Relaxed structures: MgYAg

Films of MgYAg with (10-10) faces were cut to different thicknesses. Each has the bulk's composition, and bare surfaces. The in-plane lattice was held at the bulk's, and all atoms relaxed.

MgYAg (P-62m), relaxed in r2SCAN:
{"group": "P-62m", "cell": {"a": 7.707, "c": 4.106}, "sites": [["Ag", "1b", 0, 0, 0.5], ["Ag", "2c", "1/3", "2/3", 0], ["Mg", "3f", 0, 0.755, 0], ["Y", "3g", 0, 0.4133, 0.5]]}

MgYAg (P-62m), relaxed in PBEsol:
{"group": "P-62m", "cell": {"a": 7.62, "c": 4.069}, "sites": [["Ag", "1b", 0, 0, 0.5], ["Ag", "2c", "1/3", "2/3", 0], ["Mg", "3f", 0, 0.7529, 0], ["Y", "3g", 0, 0.4129, 0.5]]}

The (10-10) surface of MgYAg (P-62m), 6.5 Å film, relaxed in r2SCAN:
9
Lattice="7.7019 0 0 0 4.111 0 0 0 18.402" pbc="T T F"
Y 2.169 2.056 6.691
Ag 7.679 0 7.097
Mg 4.862 0 7.473
Mg 2.012 0 9.201
Ag 3.882 2.056 9.201
Y 7.047 2.056 9.201
Mg 4.862 0 10.929
Ag 7.679 0 11.305
Y 2.169 2.056 11.711

The (10-10) surface of MgYAg (P-62m), 6.5 Å film, relaxed in PBEsol:
9
Lattice="7.6193 0 0 0 4.0694 0 0 0 18.402" pbc="T T F"
Y 2.128 2.035 6.708
Ag 7.602 0 7.112
Mg 4.823 0 7.475
Mg 1.979 0 9.201
Ag 3.829 2.035 9.201
Y 6.993 2.035 9.201
Mg 4.823 0 10.927
Ag 7.602 0 11.29
Y 2.128 2.035 11.694

The (10-10) surface of MgYAg (P-62m), 13.1 Å film, relaxed in r2SCAN:
18
Lattice="7.7019 0 0 0 4.111 0 0 0 24.9294" pbc="T T F"
Y 2.138 2.056 6.588
Ag 7.678 0 7.062
Mg 4.85 0 7.37
Ag 3.868 2.056 9.076
Mg 1.988 0 9.182
Y 7.049 2.056 9.176
Mg 4.816 0 10.756
Ag 0.001 0 11.381
Y 2.272 2.056 11.861
Y 6.123 2.056 13.068
Ag 3.852 0 13.548
Mg 0.965 0 14.174
Mg 5.839 0 15.747
Y 3.198 2.056 15.754
Ag 0.017 2.056 15.853
Mg 0.999 0 17.559
Ag 3.827 0 17.867
Y 5.989 2.056 18.342

The (10-10) surface of MgYAg (P-62m), 13.1 Å film, relaxed in PBEsol:
18
Lattice="7.6193 0 0 0 4.0694 0 0 0 24.9294" pbc="T T F"
Y 2.096 2.035 6.65
Ag 7.599 0 7.111
Mg 4.813 0 7.397
Ag 3.823 2.035 9.101
Mg 1.953 0 9.221
Y 6.982 2.035 9.207
Mg 4.771 0 10.78
Ag 0.003 0 11.394
Y 2.246 2.035 11.867
Y 6.056 2.035 13.062
Ag 3.812 0 13.535
Mg 0.961 0 14.15
Mg 5.763 0 15.708
Y 3.173 2.035 15.722
Ag 0.013 2.035 15.828
Mg 1.004 0 17.533
Ag 3.789 0 17.818
Y 5.906 2.035 18.28

The (10-10) surface of MgYAg (P-62m), 19.6 Å film, relaxed in r2SCAN:
27
Lattice="7.7019 0 0 0 4.111 0 0 0 31.4568" pbc="T T F"
Y 2.131 2.056 6.532
Ag 7.666 0 6.992
Mg 4.84 0 7.315
Ag 3.858 2.056 9.021
Mg 1.977 0 9.128
Y 7.039 2.056 9.108
Mg 4.811 0 10.697
Ag 7.699 0 11.311
Y 2.26 2.056 11.821
Y 6.13 2.056 12.999
Ag 3.857 0 13.509
Mg 0.965 0 14.098
Mg 5.835 0 15.728
Ag 0.018 2.056 15.728
Y 3.21 2.056 15.728
Mg 0.965 0 17.358
Ag 3.857 0 17.948
Y 6.13 2.056 18.458
Y 2.26 2.056 19.636
Ag 7.699 0 20.146
Mg 4.811 0 20.759
Mg 1.977 0 22.329
Y 7.039 2.056 22.348
Ag 3.858 2.056 22.436
Mg 4.84 0 24.141
Ag 7.666 0 24.465
Y 2.131 2.056 24.925

The (10-10) surface of MgYAg (P-62m), 19.6 Å film, relaxed in PBEsol:
27
Lattice="7.6193 0 0 0 4.0694 0 0 0 31.4568" pbc="T T F"
Y 2.082 2.035 6.628
Ag 7.583 0 7.078
Mg 4.799 0 7.374
Ag 3.813 2.035 9.08
Mg 1.942 0 9.2
Y 6.97 2.035 9.176
Mg 4.766 0 10.758
Ag 0.001 0 11.359
Y 2.24 2.035 11.86
Y 6.065 2.035 13.028
Ag 3.819 0 13.53
Mg 0.965 0 14.105
Mg 5.76 0 15.728
Ag 0.019 2.034 15.728
Y 3.179 2.034 15.728
Mg 0.965 0 17.352
Ag 3.819 0 17.926
Y 6.065 2.035 18.429
Y 2.24 2.035 19.597
Ag 0.001 0 20.098
Mg 4.766 0 20.699
Mg 1.942 0 22.257
Y 6.97 2.035 22.28
Ag 3.813 2.035 22.377
Mg 4.799 0 24.083
Ag 7.583 0 24.379
Y 2.082 2.035 24.829
